Computed properties of Ti4FeAl5 (P4/mmm)

This crystal was built from Mn4FeAl5 (P4/mmm) by replacing Mn by Ti.

We optimised the atoms and lattice with plane-wave PBEsol in VASP, keeping the symmetry. We then ran MN15-L (VASP) on the result. For comparison we relaxed it with the machine-learned potential PET-OMat-S and r2SCAN (VASP).

Computing times, on virtual CPUs of a shared Intel Xeon server
Method | k-points | One run
PBEsol (VASP) | 11×11×2 | not given
MN15-L (VASP) | 11×11×2 | not given
r2SCAN (VASP) | 11×11×2 | not given
PET-OMat-S | n/a | under 1 s on 1 CPU
PBEsol+DMFT (w2dynamics) | 12×12×2 | 21 min on 8 CPUs
One run is the wall time to compute the 10-atom cell from scratch, at fixed geometry with those k-points, plus any analysis of its bands, orbitals and charges, which differs between methods. DMFT's k-points and times are for primitive cells, which can have fewer atoms, and one run covers its bands and all the iterations of its loop.

The properties listed below are for a state with no moment on Fe. MN15-L is a nonseparable meta-GGA of the Minnesota family, fitted mostly to molecules. The density of states is a broadened average over interpolated bands, and can be 20% or more from the value at the Fermi level itself.

Tetragonal, P4/mmm (No. 123), with a = 2.817 Å, c = 18.809 Å
Al 1d (1/2, 1/2, 1/2), 2h (1/2, 1/2, 0.0737), 2h (1/2, 1/2, 0.2862)
Ti 2g (0, 0, 0.1807), 2g (0, 0, 0.3929)
Fe 1a (0, 0, 0)

At 0 K, PET-OMat-S finds no imaginary vibration in a supercell of 40 atoms.

Property | Method and value
Formation energy (eV/atom) | PBEsol gives −0.403, PET-OMat-S gives −0.393, r2SCAN gives −0.392
Volume per atom (Å³) | PBEsol gives 14.93, PET-OMat-S gives 15.37, r2SCAN gives 15.15
Bulk modulus (GPa) | PET-OMat-S gives 116
Density of states at E_F (states/eV per atom) | PBEsol gives 0.92, MN15-L gives 0.72, r2SCAN gives 0.75

It has no band gap in PBEsol, and the states at the Fermi level are mainly Ti d and Fe d. PBEsol in the program Quantum ESPRESSO has no result, as it failed a test of convergence. Dynamical mean-field theory (PBEsol+DMFT in w2dynamics; U = 6.6 eV and J = 0.82 eV on Fe d; U = 3.7 eV and J = 0.57 eV on Ti d) describes the paramagnet at 600 K. Such results depend on U and J. The paramagnet is a Fermi liquid. It has a mass enhancement of 1.3 and no large unscreened d moment.